Relaxed structures: AgFeS2

In AgFeS2, one Ag atom in 16 was replaced by Cu or Pb. All runs used one cell of 64 atoms, in which the atoms and the lattice relaxed.

AgFeS2 (I-42d), spin-polarized, relaxed in r2SCAN+rVV10:
{"group": "I-42d", "cell": {"a": 5.633, "c": 10.309}, "sites": [["Ag", "4a", 0, 0, 0], ["Fe", "4b", 0, 0, 0.5], ["S", "8d", 0.2064, 0.75, 0.625]]}

Cu substituting for Ag in AgFeS2 (I-42d), 1 in 16, spin-polarized, relaxed in r2SCAN:
{"group": "I-4", "cell": {"a": 11.244, "c": 20.831}, "sites": [["Ag", "2b", 0, 0, 0.5], ["Ag", "4f", 0, 0.5, 0.001], ["Ag", "8g", 0.0018, 0.7496, 0.3751], ["Ag", "8g", 0.0037, 0.7526, 0.8764], ["Ag", "8g", 0.2488, 0.2492, 0.25], ["Cu", "2a", 0, 0, 0], ["Fe", "2c", 0, 0.5, 0.25], ["Fe", "2d", 0, 0.5, 0.75], ["Fe", "4e", 0, 0, 0.251], ["Fe", "8g", 0.0006, 0.2511, 0.6241], ["Fe", "8g", 0.0006, 0.7541, 0.1243], ["Fe", "8g", 0.2451, 0.2458, 0.0001], ["S", "8g", 0.1012, 0.3729, 0.1869], ["S", "8g", 0.1025, 0.875, 0.6862], ["S", "8g", 0.1037, 0.3756, 0.6872], ["S", "8g", 0.104, 0.876, 0.1884], ["S", "8g", 0.1132, 0.1363, 0.0571], ["S", "8g", 0.1255, 0.648, 0.0632], ["S", "8g", 0.1257, 0.6456, 0.5624], ["S", "8g", 0.1278, 0.1501, 0.5615]]}

Cu substituting for Ag in AgFeS2 (I-42d), 1 in 16, spin-polarized, relaxed in PBEsol:
{"group": "I-4", "cell": {"a": 10.946, "c": 20.432}, "sites": [["Ag", "2b", 0, 0, 0.5], ["Ag", "4f", 0, 0.5, 0.001], ["Ag", "8g", 0.0017, 0.7505, 0.3748], ["Ag", "8g", 0.004, 0.7529, 0.8766], ["Ag", "8g", 0.2487, 0.2495, 0.2495], ["Cu", "2a", 0, 0, 0], ["Fe", "2c", 0, 0.5, 0.25], ["Fe", "2d", 0, 0.5, 0.75], ["Fe", "4e", 0, 0, 0.2507], ["Fe", "8g", 0.0003, 0.7536, 0.124], ["Fe", "8g", 0.001, 0.2512, 0.6241], ["Fe", "8g", 0.2451, 0.2462, 0.0003], ["S", "8g", 0.0997, 0.3734, 0.1867], ["S", "8g", 0.1008, 0.8745, 0.6865], ["S", "8g", 0.1023, 0.3759, 0.6871], ["S", "8g", 0.1027, 0.8756, 0.1881], ["S", "8g", 0.1131, 0.1377, 0.057], ["S", "8g", 0.1257, 0.6471, 0.5625], ["S", "8g", 0.1259, 0.6493, 0.063], ["S", "8g", 0.1271, 0.1509, 0.5612]]}

Cu substituting for Ag in AgFeS2 (I-42d), 1 in 16, spin-polarized, relaxed in r2SCAN+rVV10:
{"group": "I-4", "cell": {"a": 11.202, "c": 20.671}, "sites": [["Ag", "2b", 0, 0, 0.5], ["Ag", "4f", 0, 0.5, 0.0012], ["Ag", "8g", 0.0021, 0.7497, 0.3751], ["Ag", "8g", 0.0042, 0.7527, 0.8764], ["Ag", "8g", 0.2486, 0.249, 0.25], ["Cu", "2a", 0, 0, 0], ["Fe", "2c", 0, 0.5, 0.25], ["Fe", "2d", 0, 0.5, 0.75], ["Fe", "4e", 0, 0, 0.251], ["Fe", "8g", 0.0005, 0.2512, 0.624], ["Fe", "8g", 0.0007, 0.7541, 0.1243], ["Fe", "8g", 0.2449, 0.2457, 0.0001], ["S", "8g", 0.1016, 0.3729, 0.1869], ["S", "8g", 0.103, 0.8751, 0.6861], ["S", "8g", 0.104, 0.3755, 0.6872], ["S", "8g", 0.1047, 0.8761, 0.1884], ["S", "8g", 0.113, 0.1359, 0.0571], ["S", "8g", 0.1256, 0.6476, 0.0632], ["S", "8g", 0.1259, 0.6449, 0.5624], ["S", "8g", 0.1277, 0.1498, 0.5614]]}

Pb substituting for Ag in AgFeS2 (I-42d), 1 in 16, spin-polarized, relaxed in r2SCAN:
{"group": "I-4", "cell": {"a": 11.357, "c": 20.847}, "sites": [["Ag", "2b", 0, 0, 0.5], ["Ag", "4f", 0, 0.5, 0.5007], ["Ag", "8g", 0.0022, 0.2494, 0.376], ["Ag", "8g", 0.0036, 0.2553, 0.8723], ["Ag", "8g", 0.2484, 0.2492, 0.7511], ["Fe", "2c", 0, 0.5, 0.25], ["Fe", "2d", 0, 0.5, 0.75], ["Fe", "4e", 0, 0, 0.2494], ["Fe", "8g", 0.0007, 0.2559, 0.1272], ["Fe", "8g", 0.0014, 0.7511, 0.6257], ["Fe", "8g", 0.2442, 0.2456, 0.4997], ["Pb", "2a", 0, 0, 0], ["S", "8g", 0.1007, 0.8748, 0.1862], ["S", "8g", 0.101, 0.3732, 0.6883], ["S", "8g", 0.1032, 0.8753, 0.6885], ["S", "8g", 0.1057, 0.3781, 0.1886], ["S", "8g", 0.1219, 0.145, 0.5634], ["S", "8g", 0.1235, 0.6478, 0.0619], ["S", "8g", 0.1249, 0.6487, 0.5624], ["S", "8g", 0.1376, 0.1582, 0.0693]]}

Pb substituting for Ag in AgFeS2 (I-42d), 1 in 16, spin-polarized, relaxed in PBEsol:
{"group": "I-4", "cell": {"a": 11.066, "c": 20.389}, "sites": [["Ag", "2b", 0, 0, 0.5], ["Ag", "4f", 0, 0.5, 0.5015], ["Ag", "8g", 0.0017, 0.2497, 0.3766], ["Ag", "8g", 0.0032, 0.2553, 0.8714], ["Ag", "8g", 0.2481, 0.2492, 0.7517], ["Fe", "2c", 0, 0.5, 0.25], ["Fe", "2d", 0, 0.5, 0.75], ["Fe", "4e", 0, 0, 0.2495], ["Fe", "8g", 0.0012, 0.2557, 0.1271], ["Fe", "8g", 0.0024, 0.7511, 0.6255], ["Fe", "8g", 0.2438, 0.2467, 0.4995], ["Pb", "2a", 0, 0, 0], ["S", "8g", 0.099, 0.8749, 0.1862], ["S", "8g", 0.0992, 0.3722, 0.6884], ["S", "8g", 0.1026, 0.876, 0.6882], ["S", "8g", 0.1051, 0.378, 0.1888], ["S", "8g", 0.1216, 0.1469, 0.5633], ["S", "8g", 0.1225, 0.6483, 0.0619], ["S", "8g", 0.1261, 0.6495, 0.5624], ["S", "8g", 0.1392, 0.16, 0.0699]]}

Pb substituting for Ag in AgFeS2 (I-42d), 1 in 16, spin-polarized, relaxed in r2SCAN+rVV10:
{"group": "I-4", "cell": {"a": 11.317, "c": 20.652}, "sites": [["Ag", "2b", 0, 0, 0.5], ["Ag", "4f", 0, 0.5, 0.5013], ["Ag", "8g", 0.0024, 0.2496, 0.3762], ["Ag", "8g", 0.0039, 0.2556, 0.8718], ["Ag", "8g", 0.2484, 0.2491, 0.7511], ["Fe", "2c", 0, 0.5, 0.25], ["Fe", "2d", 0, 0.5, 0.75], ["Fe", "4e", 0, 0, 0.2494], ["Fe", "8g", 0.0009, 0.256, 0.1273], ["Fe", "8g", 0.0017, 0.7513, 0.6257], ["Fe", "8g", 0.244, 0.2461, 0.4998], ["Pb", "2a", 0, 0, 0], ["S", "8g", 0.1009, 0.8747, 0.1861], ["S", "8g", 0.1011, 0.3729, 0.6883], ["S", "8g", 0.1038, 0.8755, 0.6885], ["S", "8g", 0.1064, 0.3782, 0.1886], ["S", "8g", 0.1218, 0.1446, 0.5634], ["S", "8g", 0.1229, 0.6471, 0.0617], ["S", "8g", 0.1253, 0.6485, 0.5623], ["S", "8g", 0.1382, 0.1575, 0.0697]]}
